Computed properties of PdIn2 (R-3m)

PdIn2 was modelled from AgIn2 (R-3m; itself made from In by substitution) by replacing Ag by Pd.

Our DFT code relaxed the cell in PBEsol, with our DFT code's soft PAW datasets, plane waves to 420 eV, Gaussian smearing of 0.1 eV. A copy was also relaxed with the hybrid HSE06 (our DFT code), the machine-learned potential PET-MAD-S 1.6 and r2SCAN (our DFT code).

Computing times, on virtual CPUs of a shared AMD EPYC server
Method | k-points | One run
PBEsol (our DFT code) | 14×14×14 | 36 s on 1 CPU
r2SCAN (our DFT code) | 14×14×14 | 31 s on 1 CPU
OFR2 (VASP) | 14×14×14 | not given
HSE06 (our DFT code) | 11×11×11 | 35 s on 8 CPUs
RPA@r2SCAN (VASP) | n/a | not given
PET-MAD-S 1.6 | n/a | under 1 s on 1 CPU
One run is the wall time to compute the 3-atom cell from scratch, at fixed geometry with those k-points, plus any analysis of its bands, orbitals and charges, which differs between methods. The RPA's time for a cell covers about twenty starts of its program, on the primitive cell and several k-meshes, which count as one run.

A machine-learned potential finds that this structure, once disturbed, distorts and gains at least 76 meV per atom. The Fermi velocity is from interpolated bands, which at times puts it 10 to 20% too low. HSE06 tends to make a metal's bands too wide and its moments too large, so a GGA is often nearer to measurement. The density of states is a broadened average over interpolated bands, and can be 20% or more from the value at the Fermi level itself.

data_PdIn2
_symmetry_space_group_name_H-M 'R-3m'
_symmetry_Int_Tables_number 166
_cell_length_a 3.26
_cell_length_b 3.26
_cell_length_c 19.782
_cell_angle_alpha 90
_cell_angle_beta 90
_cell_angle_gamma 120
loop_
_atom_site_label
_atom_site_fract_x
_atom_site_fract_y
_atom_site_fract_z
Pd1 0 0 0
In1 0 0 0.2316

At 0 K, PBEsol finds it unstable against strain. The RPA's numerical error is about 5 meV per atom in a crystal with a clear gap and 15 in one without, or at times three times that, so it doesn't resolve smaller differences. In RPA@r2SCAN (VASP), at the PBEsol geometry and so with some strain energy, this crystal's formation energy from the elements is −0.270 eV/atom.

Property | PBEsol | HSE06 | PET-MAD-S 1.6 | r2SCAN
Formation energy (eV/atom) | −0.236 | −0.361 | −0.288 | −0.270
Volume per atom (Å³) | 20.23 | 20.89 | 20.87 | 20.85
Density of states at E_F (states/eV per atom) | 0.38 | 0.32 | n/a | 0.37
Highest phonon at Γ (cm⁻¹) | 162 | 155 | 162 | 155
Mean Fermi velocity (10⁵ m/s) | 8.8 | 10.4 | n/a | 9.4

It has no band gap in PBEsol. It has none in HSE06 either.